Relaxed structures: WB2

In WB2, one B atom in 16 was replaced by C or S. All runs used one cell of 24 atoms, in which the atoms and the lattice relaxed.

WB2 (P63/mmc), relaxed in r2SCAN (VASP):
{"group": "P6_3/mmc", "cell": {"a": 2.927, "c": 7.727}, "sites": [["B", "4f", "1/3", "2/3", 0.0404], ["W", "2d", "1/3", "2/3", 0.75]]}

C substituting for B in WB2 (P63/mmc), 1 in 16, relaxed in r2SCAN (VASP):
{"group": "P3m1", "cell": {"a": 5.832, "c": 7.713}, "sites": [["B", "1a", 0, 0, 0.0404], ["B", "1b", "1/3", "2/3", 0.5402], ["B", "1b", "1/3", "2/3", 0.959], ["B", "3d", 0.0006, 0.5003, 0.4587], ["B", "3d", 0.3272, 0.1636, 0.5385], ["B", "3d", 0.3343, 0.1671, 0.9596], ["B", "3d", 0.5001, 0.0003, 0.0414], ["C", "1a", 0, 0, 0.463], ["W", "1a", 0, 0, 0.7525], ["W", "1b", "1/3", "2/3", 0.2499], ["W", "3d", 0.0009, 0.5005, 0.7499], ["W", "3d", 0.3315, 0.1657, 0.2502]]}

C substituting for B in WB2 (P63/mmc), 1 in 16, relaxed in PBEsol (VASP):
{"group": "P3m1", "cell": {"a": 5.804, "c": 7.699}, "sites": [["B", "1a", 0, 0, 0.0408], ["B", "1b", "1/3", "2/3", 0.5408], ["B", "1b", "1/3", "2/3", 0.9584], ["B", "3d", 0.0004, 0.5002, 0.4582], ["B", "3d", 0.3268, 0.1634, 0.5391], ["B", "3d", 0.3344, 0.1672, 0.959], ["B", "3d", 0.5001, 0.0002, 0.042], ["C", "1a", 0, 0, 0.462], ["W", "1a", 0, 0, 0.7522], ["W", "1b", "1/3", "2/3", 0.2499], ["W", "3d", 0.0008, 0.5004, 0.7498], ["W", "3d", 0.3312, 0.1656, 0.2505]]}

S substituting for B in WB2 (P63/mmc), 1 in 16, relaxed in r2SCAN (VASP):
{"group": "P3m1", "cell": {"a": 5.903, "c": 7.765}, "sites": [["B", "1a", 0, 0, 0.0409], ["B", "1b", "1/3", "2/3", 0.5402], ["B", "1b", "1/3", "2/3", 0.9595], ["B", "3d", 0.001, 0.5005, 0.0406], ["B", "3d", 0.002, 0.501, 0.4583], ["B", "3d", 0.3347, 0.1673, 0.9584], ["B", "3d", 0.3611, 0.1806, 0.547], ["S", "1a", 0, 0, 0.4516], ["W", "1a", 0, 0, 0.7568], ["W", "1b", "1/3", "2/3", 0.2488], ["W", "3d", 0.0019, 0.5009, 0.7512], ["W", "3d", 0.3406, 0.1703, 0.2453]]}

S substituting for B in WB2 (P63/mmc), 1 in 16, relaxed in PBEsol (VASP):
{"group": "P3m1", "cell": {"a": 5.875, "c": 7.749}, "sites": [["B", "1a", 0, 0, 0.0411], ["B", "1b", "1/3", "2/3", 0.5409], ["B", "1b", "1/3", "2/3", 0.9588], ["B", "3d", 0.0011, 0.5006, 0.0411], ["B", "3d", 0.0021, 0.501, 0.4575], ["B", "3d", 0.3348, 0.1674, 0.9578], ["B", "3d", 0.3607, 0.1803, 0.5477], ["S", "1a", 0, 0, 0.4515], ["W", "1a", 0, 0, 0.756], ["W", "1b", "1/3", "2/3", 0.2489], ["W", "3d", 0.0019, 0.5009, 0.7513], ["W", "3d", 0.3403, 0.1702, 0.2455]]}
